Relaxed structures: SnGe2Si2

In SnGe2Si2, a fraction x of the Ge atoms was replaced by C. Every composition used one cell of 10 atoms with 4 of these sites, and the atoms and the lattice relaxed.

SnGe2Si2 (Cm), relaxed in r2SCAN (VASP):
{"group": "Cm", "cell": {"a": 21.228, "b": 4.042, "c": 5.724, "beta": 105.53}, "sites": [["Ge", "2a", 0.1105, 0, 0.357], ["Ge", "2a", 0.1124, 0.5, 0.1132], ["Ge", "2a", 0.2058, 0, 0.7147], ["Ge", "2a", 0.3872, 0, 0.8965], ["Si", "2a", 0.2065, 0.5, 0.9548], ["Si", "2a", 0.2972, 0.5, 0.3042], ["Si", "2a", 0.2972, 0, 0.535], ["Si", "2a", 0.3867, 0.5, 0.1318], ["Sn", "2a", 0.4971, 0.5, 0.4596], ["Sn", "2a", 0.4994, 0, 0.7831]]}

SnGe2Si2 (Cm), relaxed in PBEsol (VASP):
{"group": "Cm", "cell": {"a": 21.213, "b": 4.024, "c": 5.713, "beta": 105.51}, "sites": [["Ge", "2a", 0.1108, 0, 0.3579], ["Ge", "2a", 0.1129, 0.5, 0.1128], ["Ge", "2a", 0.2061, 0, 0.7154], ["Ge", "2a", 0.3867, 0, 0.8959], ["Si", "2a", 0.207, 0.5, 0.9546], ["Si", "2a", 0.2969, 0, 0.5338], ["Si", "2a", 0.297, 0.5, 0.3053], ["Si", "2a", 0.3862, 0.5, 0.1315], ["Sn", "2a", 0.497, 0.5, 0.4566], ["Sn", "2a", 0.4994, 0, 0.7862]]}

SnGe2Si2 (Cm), relaxed in LDA (SIESTA):
{"group": "Cm", "cell": {"a": 21.126, "b": 4.021, "c": 5.697, "beta": 105.53}, "sites": [["Ge", "2a", 0.1106, 0, 0.3576], ["Ge", "2a", 0.1127, 0.5, 0.1122], ["Ge", "2a", 0.2062, 0, 0.7156], ["Ge", "2a", 0.3869, 0, 0.8964], ["Si", "2a", 0.207, 0.5, 0.9547], ["Si", "2a", 0.2971, 0, 0.5335], ["Si", "2a", 0.2971, 0.5, 0.3056], ["Si", "2a", 0.3863, 0.5, 0.1317], ["Sn", "2a", 0.4969, 0.5, 0.458], ["Sn", "2a", 0.4993, 0, 0.7845]]}

Sn2Ge3CSi4 (Cm), relaxed in PBEsol (VASP):
{"group": "Cm", "cell": {"a": 20.445, "b": 3.834, "c": 5.554, "beta": 105.65}, "sites": [["C", "2a", 0.1125, 0, 0.8604], ["Ge", "2a", 0.1145, 0.5, 0.0422], ["Ge", "2a", 0.1898, 0, 0.7022], ["Ge", "2a", 0.3857, 0, 0.8939], ["Si", "2a", 0.1976, 0.5, 0.4503], ["Si", "2a", 0.2895, 0, 0.0578], ["Si", "2a", 0.2966, 0.5, 0.3086], ["Si", "2a", 0.3937, 0.5, 0.6514], ["Sn", "2a", 0.006, 0.5, 0.2085], ["Sn", "2a", 0.0141, 0, 0.5748]]}

Sn2Ge3CSi4 (Cm), relaxed in LDA (SIESTA):
{"group": "Cm", "cell": {"a": 20.363, "b": 3.831, "c": 5.54, "beta": 105.66}, "sites": [["C", "2a", 0.1122, 0, 0.8604], ["Ge", "2a", 0.1144, 0.5, 0.0437], ["Ge", "2a", 0.19, 0, 0.7019], ["Ge", "2a", 0.3857, 0, 0.8933], ["Si", "2a", 0.1979, 0.5, 0.4506], ["Si", "2a", 0.2896, 0, 0.0583], ["Si", "2a", 0.2967, 0.5, 0.308], ["Si", "2a", 0.3937, 0.5, 0.651], ["Sn", "2a", 0.0059, 0.5, 0.2098], ["Sn", "2a", 0.0138, 0, 0.573]]}

SnGeCSi2 (Cm), relaxed in PBEsol (VASP):
{"group": "Cm", "cell": {"a": 19.878, "b": 3.392, "c": 5.546, "beta": 103.45}, "sites": [["C", "2a", 0.1156, 0, 0.8611], ["C", "2a", 0.3789, 0, 0.8708], ["Ge", "2a", 0.1113, 0.5, 0.0551], ["Ge", "2a", 0.1983, 0, 0.7231], ["Si", "2a", 0.2011, 0.5, 0.4271], ["Si", "2a", 0.306, 0, 0.0352], ["Si", "2a", 0.3074, 0.5, 0.3178], ["Si", "2a", 0.3867, 0.5, 0.7055], ["Sn", "2a", 0.0099, 0, 0.6016], ["Sn", "2a", 0.4848, 0, 0.1528]]}

SnGeCSi2 (Cm), relaxed in LDA (SIESTA):
{"group": "Cm", "cell": {"a": 19.778, "b": 3.388, "c": 5.53, "beta": 103.5}, "sites": [["C", "2a", 0.1153, 0, 0.8608], ["C", "2a", 0.3789, 0, 0.8702], ["Ge", "2a", 0.1114, 0.5, 0.0566], ["Ge", "2a", 0.1984, 0, 0.7223], ["Si", "2a", 0.2012, 0.5, 0.4283], ["Si", "2a", 0.306, 0, 0.0356], ["Si", "2a", 0.3075, 0.5, 0.3173], ["Si", "2a", 0.3867, 0.5, 0.7049], ["Sn", "2a", 0.0095, 0, 0.5998], ["Sn", "2a", 0.485, 0, 0.1543]]}

Sn2GeC3Si4 (Cm), relaxed in PBEsol (VASP):
{"group": "Cm", "cell": {"a": 20.31, "b": 3.162, "c": 5.16, "beta": 103.46}, "sites": [["C", "2a", 0.129, 0.5, 0.154], ["C", "2a", 0.2002, 0, 0.6954], ["C", "2a", 0.3665, 0, 0.8381], ["Ge", "2a", 0.1323, 0, 0.9312], ["Si", "2a", 0.1948, 0.5, 0.4751], ["Si", "2a", 0.2869, 0, 0.9423], ["Si", "2a", 0.2922, 0.5, 0.2955], ["Si", "2a", 0.3806, 0.5, 0.6739], ["Sn", "2a", 0.0049, 0, 0.6115], ["Sn", "2a", 0.0126, 0.5, 0.133]]}

Sn2GeC3Si4 (Cm), relaxed in LDA (SIESTA):
{"group": "Cm", "cell": {"a": 20.152, "b": 3.16, "c": 5.132, "beta": 103.61}, "sites": [["C", "2a", 0.1281, 0.5, 0.1538], ["C", "2a", 0.2009, 0, 0.6961], ["C", "2a", 0.3686, 0, 0.8435], ["Ge", "2a", 0.132, 0, 0.9304], ["Si", "2a", 0.1946, 0.5, 0.4755], ["Si", "2a", 0.2879, 0, 0.9465], ["Si", "2a", 0.2921, 0.5, 0.2953], ["Si", "2a", 0.3811, 0.5, 0.6728], ["Sn", "2a", 0.0051, 0, 0.6076], ["Sn", "2a", 0.0095, 0.5, 0.1285]]}

SnC2Si2 (Cm), relaxed in PBEsol (VASP):
{"group": "Cm", "cell": {"a": 20.103, "b": 2.88, "c": 4.927, "beta": 97.07}, "sites": [["C", "2a", 0.1513, 0, 0.9769], ["C", "2a", 0.1516, 0.5, 0.1208], ["C", "2a", 0.1896, 0, 0.7273], ["C", "2a", 0.369, 0, 0.7998], ["Si", "2a", 0.1862, 0.5, 0.4898], ["Si", "2a", 0.2836, 0, 0.9001], ["Si", "2a", 0.2879, 0.5, 0.2903], ["Si", "2a", 0.3897, 0.5, 0.59], ["Sn", "2a", 0.0355, 0, 0.7043], ["Sn", "2a", 0.4557, 0, 0.1505]]}

SnC2Si2 (Cm), relaxed in LDA (SIESTA):
{"group": "Cm", "cell": {"a": 19.933, "b": 2.884, "c": 4.915, "beta": 96.86}, "sites": [["C", "2a", 0.1499, 0, 0.9779], ["C", "2a", 0.1506, 0.5, 0.1232], ["C", "2a", 0.1901, 0, 0.7285], ["C", "2a", 0.3693, 0, 0.7979], ["Si", "2a", 0.186, 0.5, 0.4912], ["Si", "2a", 0.2837, 0, 0.9032], ["Si", "2a", 0.2879, 0.5, 0.2899], ["Si", "2a", 0.3898, 0.5, 0.5877], ["Sn", "2a", 0.0362, 0, 0.702], ["Sn", "2a", 0.4565, 0, 0.1485]]}
